Relaxed structures: ZrNb2CN2

Films of ZrNb2CN2 with (10-10) faces were cut to different thicknesses. Each has the bulk's composition, and bare surfaces. Indices refer to the conventional cell of the ordered crystal (P-3m1). The in-plane lattice was held at the bulk's, and all atoms relaxed.

ZrNb2CN2 (P-3m1), relaxed in r2SCAN:
{"group": "P-3m1", "cell": {"a": 3.185, "c": 7.761}, "sites": [["C", "1b", 0, 0, 0.5], ["N", "2d", "1/3", "2/3", 0.169], ["Nb", "2d", "1/3", "2/3", 0.6565], ["Zr", "1a", 0, 0, 0]]}

ZrNb2CN2 (P-3m1), relaxed in PBEsol:
{"group": "P-3m1", "cell": {"a": 3.158, "c": 7.71}, "sites": [["C", "1b", 0, 0, 0.5], ["N", "2d", "1/3", "2/3", 0.1709], ["Nb", "2d", "1/3", "2/3", 0.6591], ["Zr", "1a", 0, 0, 0]]}

The (10-10) surface of ZrNb2CN2 (P-3m1), 5.5 Å film, relaxed in r2SCAN:
12
Lattice="3.1854 0 0 0 7.7596 0 0 0 17.5586" pbc="T T F"
N 0 1.26 6.665
Nb 0 5.173 6.801
Zr 1.593 0.197 7.314
C 1.593 3.958 7.334
Nb 0 2.664 8.173
N 0 6.446 8.372
N 1.593 1.314 9.187
Nb 1.593 5.096 9.386
C 0 3.801 10.224
Zr 0 7.562 10.245
Nb 1.593 2.587 10.758
N 1.593 6.5 10.893

The (10-10) surface of ZrNb2CN2 (P-3m1), 5.5 Å film, relaxed in PBEsol:
12
Lattice="3.1584 0 0 0 7.7104 0 0 0 17.5586" pbc="T T F"
N 0 1.262 6.669
Nb 0 5.134 6.807
Zr 1.579 0.195 7.341
C 1.579 3.921 7.337
Nb 0 2.639 8.189
N 0 6.402 8.37
N 1.579 1.308 9.189
Nb 1.579 5.071 9.37
C 0 3.789 10.222
Zr 0 7.515 10.218
Nb 1.579 2.576 10.752
N 1.579 6.449 10.89

The (10-10) surface of ZrNb2CN2 (P-3m1), 8.2 Å film, relaxed in r2SCAN:
18
Lattice="3.1854 0 0 0 7.7596 0 0 0 20.2938" pbc="T T F"
N 0 1.28 6.727
Nb 0 5.137 6.78
Zr 1.593 0.152 7.239
C 1.593 3.925 7.326
Nb 0 2.684 8.241
N 0 6.445 8.356
N 1.593 1.272 9.187
Nb 1.593 5.105 9.298
Zr 0 0 10.147
C 0 3.88 10.147
Nb 1.593 2.655 10.996
N 1.593 6.487 11.107
N 0 1.314 11.938
Nb 0 5.076 12.053
C 1.593 3.834 12.967
Zr 1.593 7.608 13.055
Nb 0 2.622 13.514
N 0 6.48 13.567

The (10-10) surface of ZrNb2CN2 (P-3m1), 8.2 Å film, relaxed in PBEsol:
18
Lattice="3.1584 0 0 0 7.7104 0 0 0 20.2938" pbc="T T F"
N 0 1.278 6.735
Nb 0 5.104 6.792
Zr 1.579 0.148 7.284
C 1.579 3.898 7.344
Nb 0 2.65 8.269
N 0 6.402 8.357
N 1.579 1.283 9.182
Nb 1.579 5.087 9.299
Zr 0 0 10.147
C 0 3.855 10.147
Nb 1.579 2.623 10.995
N 1.579 6.427 11.112
N 0 1.309 11.937
Nb 0 5.061 12.025
C 1.579 3.813 12.949
Zr 1.579 7.563 13.01
Nb 0 2.606 13.502
N 0 6.432 13.559

The (10-10) surface of ZrNb2CN2 (P-3m1), 10.9 Å film, relaxed in r2SCAN:
24
Lattice="3.1854 0 0 0 7.7596 0 0 0 23.029" pbc="T T F"
N 0 1.313 6.697
Nb 0 5.135 6.785
Zr 1.593 0.189 7.198
C 1.593 3.897 7.32
Nb 0 2.69 8.249
N 0 6.45 8.299
N 1.593 1.26 9.184
Nb 1.593 5.12 9.298
Zr 0 7.7 10.075
C 0 3.844 10.163
Nb 1.593 2.679 11.083
N 1.593 6.492 11.111
N 0 1.268 11.918
Nb 0 5.08 11.946
C 1.593 3.915 12.866
Zr 1.593 0.06 12.954
Nb 0 2.64 13.731
N 0 6.499 13.845
N 1.593 1.309 14.73
Nb 1.593 5.07 14.78
C 0 3.863 15.709
Zr 0 7.571 15.831
Nb 1.593 2.625 16.244
N 1.593 6.447 16.332

The (10-10) surface of ZrNb2CN2 (P-3m1), 10.9 Å film, relaxed in PBEsol:
24
Lattice="3.1584 0 0 0 7.7104 0 0 0 23.029" pbc="T T F"
N 0 1.325 6.719
Nb 0 5.114 6.802
Zr 1.579 0.198 7.263
C 1.579 3.886 7.35
Nb 0 2.67 8.283
N 0 6.419 8.309
N 1.579 1.282 9.193
Nb 1.579 5.114 9.308
Zr 0 7.657 10.097
C 0 3.839 10.169
Nb 1.579 2.648 11.075
N 1.579 6.427 11.12
N 0 1.284 11.909
Nb 0 5.062 11.954
Zr 1.579 0.053 12.932
C 1.579 3.871 12.86
Nb 0 2.596 13.721
N 0 6.429 13.836
N 1.579 1.291 14.72
Nb 1.579 5.041 14.746
C 0 3.824 15.679
Zr 0 7.512 15.766
Nb 1.579 2.597 16.227
N 1.579 6.385 16.31
